Crystal record: MgPb2Zn3Te6 (P3m1)

MgPb2Zn3Te6 was derived from MgHg2Zn3Te6 (P3m1; itself made from ZnTe by substitution) by replacing Hg by Pb.

The geometry is from HSE06 (VASP, 450 eV cutoff) under symmetry constraints. Values from r2SCAN (VASP) and the machine-learned potential SevenNet-l3i5 follow a separate relaxation.

Computing times, on virtual CPUs of a shared Intel Xeon server
Method | k-points | One run
HSE06 (VASP) | 4×4×1 | not given
r2SCAN (VASP) | 7×7×1 | not given
r2SCAN+D3(BJ) (GPAW) | 7×7×1 | 8.3 min on 2 CPUs
HSE12s (VASP) | 4×4×1 | not given
G0W0@r2SCAN (VASP) | 3×3×1 | not given
SevenNet-l3i5 | n/a | under 1 s on 1 CPU
One run is the wall time to compute the 12-atom cell from scratch, at fixed geometry with those k-points, plus any analysis of its bands, orbitals and charges, which differs between methods. Semilocal runs correct the energies, forces and stresses of HSE06 (VASP) for a coarse k-mesh, and a single run's time leaves them out.

A machine-learned potential finds that this structure, once disturbed, distorts and gains at least 45 meV per atom. Spin-orbit coupling is left out of the properties listed below, though the crystal holds Pb and Te. The HSE06 k-mesh is coarse, which can put its gap about 0.05 eV off.

Trigonal, P3m1 (No. 156), with a = 4.434 Å, c = 24.631 Å
Mg 1b (1/3, 2/3, 0.5119)
Zn 1a (0, 0, 0.0124), 1b (1/3, 2/3, 0.1543), 1a (0, 0, 0.6595)
Te 1a (0, 0, 0.1238), 1b (1/3, 2/3, 0.2659), 1a (0, 0, 0.4724), 1b (1/3, 2/3, 0.6289), 1a (0, 0, 0.7712), 1b (1/3, 2/3, 0.9791)
Pb 1a (0, 0, 0.3327), 1b (1/3, 2/3, 0.8379)

Mg has 4 Te at 2.74 to 2.88 Å; Zn has 4 Te at 2.67 to 2.75 Å.

Band gap (eV): HSE06 gives 1.38, r2SCAN gives 1.03
Formation energy (eV/atom): HSE06 gives −0.525, r2SCAN gives −0.513, SevenNet-l3i5 gives −0.443
Volume per atom (Å³): HSE06 gives 34.95, r2SCAN gives 34.68, SevenNet-l3i5 gives 35.49
Harmonic-mean electron mass (m_e): HSE06 gives 0.480, r2SCAN gives 0.488
Harmonic-mean hole mass (m_e): HSE06 gives 0.46, r2SCAN gives 0.48

In HSE06 the gap is indirect. HLE16 in the program VASP disagrees on the harmonic-mean electron mass, giving 0.812 m_e.

At 0 K, SevenNet-l3i5 finds a vibration that is very soft or unstable.